Au2Ag6Bi (Immm)

Au2Ag6Bi was modelled from Au2Ag6Sb (Immm) by replacing Sb by Bi.

How was it computed?
The DFT code relaxed the cell in r2SCAN, with the DFT code's soft PAW datasets, plane waves to 500 eV, Gaussian smearing of 0.1 eV. A copy was also relaxed with PBEsol and the machine-learned potential PET-OMAD-S.

Computing times, on virtual CPUs of a shared AMD EPYC server
Method | k-points | One run
r2SCAN | 10×10×10 | 1.8 min on 2 CPUs
PBEsol | 10×10×10 | 88 s on 2 CPUs
r2SCAN+SOC | 10×10×10 | 86 s on 8 CPUs
HSE06 | 10×10×10 | 96 s on 16 CPUs
PET-OMAD-S | n/a | under 1 s on 1 CPU
One run is the wall time to compute the 9-atom cell from scratch, at fixed geometry with those k-points, plus any analysis of its bands, orbitals and charges, which differs between methods.

The density of states is a broadened average over interpolated bands, and can be 20% or more from the value at the Fermi level itself.

What does the calculation predict?
Formation energy (eV/atom): r2SCAN gives 0.032, PBEsol gives 0.030, PET-OMAD-S gives 0.049
Volume per atom (Å³): r2SCAN gives 18.81, PBEsol gives 18.08, PET-OMAD-S gives 18.07
Bulk modulus (GPa): r2SCAN gives 96, PBEsol gives 112, PET-OMAD-S gives 104
Density of states at E_F (states/eV per atom): r2SCAN gives 0.25, PBEsol gives 0.25
Shear modulus (GPa): r2SCAN gives 22, PET-OMAD-S gives 24
Debye temperature from elasticity (K): r2SCAN gives 170, PET-OMAD-S gives 176

It has no band gap in r2SCAN. It has none in HSE06 either. With 13×13×13 k-points in place of 10×10×10, r2SCAN gives a density of states at E_F of 0.30 states/eV per atom.

What is known of its stability?
At 0 K, PBEsol finds no imaginary vibration at the zone centre. In r2SCAN it is unstable against its elements.

Where are the atoms?
The crystal is orthorhombic (Immm). Its primitive cell in extended XYZ format, in Å:
9
Lattice="3.0928 0 0 -1.5464 4.4469 6.1536 1.5464 -4.4469 6.1536" pbc="T T T"
Ag 1.546 -1.414 6.154
Ag 1.546 1.414 6.154
Ag 1.546 -1.531 10.165
Ag 1.546 1.531 2.142
Ag 1.546 1.531 10.165
Ag 1.546 -1.531 2.142
Bi 0 0 0
Au 0 0 4.128
Au 0 0 8.179